Computed properties of LuNi2Ga2C (I4/mmm)

This crystal was modelled from LuNi2B2C (I4/mmm) by replacing B by Ga.

Method
The geometry is from PBE (VASP, 520 eV cutoff) under symmetry constraints. Values from the machine-learned potential SevenNet-0 follow a separate relaxation.

Computing times, on virtual CPUs of a shared server
Method | k-points | One run
PBE (VASP) | 10×10×10 | 3.4 min on 1 CPU
r2SCAN (VASP) | 10×10×10 | 3.7 min on 6 CPUs
SevenNet-0 | n/a | under 1 s on 1 CPU
One run is the wall time to compute the 6-atom cell from scratch, at fixed geometry with those k-points, plus any analysis of its bands, orbitals and charges, which differs between methods.

The cell's proportions changed by 32% as it relaxed. Relaxed with PBE (GPAW) in place of PBE (VASP), this cell has a mean distance from the B site to its first shell of neighbours of 2.01 Å in place of 1.97 Å, so its geometry is uncertain. The properties listed below are for a state with no moment on Ni. The formation energy's elemental references include diamond-cubic C. The plasma energy is the unscreened one, from the bands' slopes on the Fermi surface, which was sampled on a fine grid of its own, and not on the k-mesh. It is not the plasmon's energy, which is shifted by transitions between bands. Among metals that have been measured, Drude fits to optical data mostly come within 10% of such values for simple and noble metals. They are up to about 40% lower for transition metals and their compounds, and lower still for strongly correlated ones. The mean over directions is a root mean square. The product ρλ of resistivity and mean free path follows from the Fermi surface alone, which was sampled on a fine grid of its own, and not on the k-mesh. It assumes one mean free path λ for all electrons, and gives neither ρ nor λ by itself. The smaller it is, the less resistivity a thin film's or wire's surfaces add. As a guide to real films it is rough: among metals that have been measured, fits to resistivity against thickness match it for some, and are larger for most, at times tenfold. The mean over directions is a harmonic one.

Structure
data_LuNi2Ga2C
_symmetry_space_group_name_H-M 'I4/mmm'
_symmetry_Int_Tables_number 139
_cell_length_a 3.547
_cell_length_b 3.547
_cell_length_c 14.274
_cell_angle_alpha 90
_cell_angle_beta 90
_cell_angle_gamma 90
loop_
_atom_site_label
_atom_site_fract_x
_atom_site_fract_y
_atom_site_fract_z
Ga1 0 0 0.3622
C1 0 0 0.5
Ni1 0 0.5 0.25
Lu1 0 0 0

Properties
Formation energy (eV/atom): PBE gives −0.199, SevenNet-0 gives −0.194
Volume per atom (Å³): PBE gives 14.97, SevenNet-0 gives 14.56
Drude plasma energy (mean over directions), in eV: PBE gives 4.09
Resistivity times mean free path, ρλ (mean over directions), in 10⁻¹⁶ Ω m²: PBE gives 14.1

It has no band gap in PBE, and the states at the Fermi level are mainly Ni d.

Stability
At 0 K, SevenNet-0 finds a vibration that is very soft or unstable.